CoMn7 (Fm-3m)

CoMn7 was derived from CoNi7 (Fm-3m) by replacing Ni by Mn.

How was it computed?
Structure relaxed by PBEsol in our DFT code. Relaxed separately: the hybrid HSE06 (our DFT code) and the machine-learned potential PET-OMat-S.

Computing times, on virtual CPUs of a shared AMD EPYC server
Method | k-points | One run
PBEsol (our DFT code) | 9×9×9 | 38 s on 1 CPU
TM (VASP) | 9×9×9 | not given
HSE06 (our DFT code) | 7×7×7 | 28 s on 16 CPUs
HSE12 (our DFT code) | 7×7×7 | 46 s on 16 CPUs
PET-OMat-S | n/a | under 1 s on 1 CPU
PBEsol+DMFT (w2dynamics) | 16×16×16 | not given
One run is the wall time to compute the 8-atom cell from scratch, at fixed geometry with those k-points, plus any analysis of its bands, orbitals and charges, which differs between methods. DMFT's k-points and times are for primitive cells, which can have fewer atoms, and one run covers its bands and all the iterations of its loop.

The formation energy's elemental references include antiferromagnetic fcc Mn. HSE06 tends to make a metal's bands too wide and its moments too large, so a GGA is often nearer to measurement. The spins were started parallel, and another order may lie lower.

Where are the atoms?
The crystal is cubic (Fm-3m). Its primitive cell in extended XYZ format, in Å:
8
Lattice="0 3.4524 3.4524 3.4524 0 3.4524 3.4524 3.4524 0" pbc="T T T"
Co 0 0 0
Mn 3.452 3.452 3.452
Mn 0 1.726 1.726
Mn 1.726 3.452 1.726
Mn 3.452 1.726 1.726
Mn 1.726 0 1.726
Mn 1.726 1.726 3.452
Mn 1.726 1.726 0

What is known of its stability?
At 0 K, PBEsol finds no imaginary vibration at the zone centre.

What does the calculation predict?
Property | Method and value
Formation energy (eV/atom) | PBEsol gives −0.011, PET-OMat-S gives −0.026
Spin moment per atom (μB) | PBEsol gives 0.08, HSE06 gives 3.93
Volume per atom (Å³) | PBEsol gives 10.29, PET-OMat-S gives 11.15
Bulk modulus (GPa) | PBEsol gives 259, PET-OMat-S gives 127

It has no band gap in PBEsol, and the states at the Fermi level are mainly Mn d. It has none in HSE06 or HSE12 either. With 12×12×12 k-points in place of 9×9×9, PBEsol gives a spin moment per atom of 0.05 μB. r2SCAN in our DFT code has no result, as its electronic state failed the program's own checks. RPA@PBEsol in the program VASP has no result, as its orbitals don't keep the cell's spin state. Dynamical mean-field theory (PBEsol+DMFT in w2dynamics; U = 7.3 eV and J = 0.88 eV on Co d; U = 6 eV and J = 0.76 eV on Mn d) describes the paramagnet at 600 K. Such results depend on U and J. The paramagnet is a Fermi liquid. It has a mass enhancement of 1.8 and no large unscreened d moment.